Trigonal Mg2ScNi9 from first principles

The starting structure is a calculated one from the Alexandria database (agm003538747).

We optimised the atoms and lattice with plane-wave r2SCAN in VASP, keeping the symmetry. For comparison we relaxed it with PBEsol (VASP) and the machine-learned potential PET-OMat-S.

Computing times, on virtual CPUs of a shared AMD EPYC server
Method | k-points | One run
r2SCAN (VASP) | 8×8×8 | not given
PBEsol (VASP) | 8×8×8 | not given
PET-OMat-S | n/a | under 1 s on 1 CPU
PBEsol+DMFT (w2dynamics) | 8×8×8 | 14 min on 16 CPUs
One run is the wall time to compute the 12-atom cell from scratch, at fixed geometry with those k-points, plus any analysis of its bands, orbitals and charges, which differs between methods. DMFT's k-points and times are for primitive cells, which can have fewer atoms, and one run covers its bands and all the iterations of its loop.

r2SCAN tends to overstate a metal's moments. The density of states is a broadened average over interpolated bands, and can be 20% or more from the value at the Fermi level itself. The spins were started parallel, and another order may lie lower.

The crystal is trigonal (R-3m). Its primitive cell in fractional coordinates:
a, b, c = 4.734, 4.734, 8.256 Å; α, β, γ = 106.66°, 90°, 60°
Mg 0.1428 0.7144 0.5716
Mg 0.8572 0.2856 0.4284
Sc 0 0 0
Ni 0.5 0 0.5
Ni 0.3338 0.3325 0.9987
Ni 0.6662 0.6675 0.0013
Ni 0.9189 0.6659 0.2507
Ni 0.0811 0.3341 0.7493
Ni 0.4152 0.6659 0.2507
Ni 0.5848 0.3341 0.7493
Ni 0.4152 0.1697 0.2507
Ni 0.5848 0.8303 0.7493

Property | Method and value
Formation energy (eV/atom) | r2SCAN gives −0.230, PBEsol gives −0.256, PET-OMat-S gives −0.258
Spin moment per atom (μB) | r2SCAN gives 0.24, PBEsol gives 0.11
Volume per atom (Å³) | r2SCAN gives 12.60, PBEsol gives 12.45, PET-OMat-S gives 12.87
Bulk modulus (GPa) | PET-OMat-S gives 143
Density of states within 0.4 eV of E_F (states/eV per atom) | r2SCAN gives 0.88, PBEsol gives 1.05

It has no band gap in r2SCAN, and the states at the Fermi level are mainly Ni d. Dynamical mean-field theory (PBEsol+DMFT in w2dynamics; U = 8.5 eV and J = 0.93 eV on Ni d) describes the paramagnet at 600 K. Such results depend on U and J. The paramagnet is a Fermi liquid. It has a mass enhancement of 1.7 and no large unscreened d moment.

At 0 K, PET-OMat-S finds no imaginary vibration in a supercell of 48 atoms.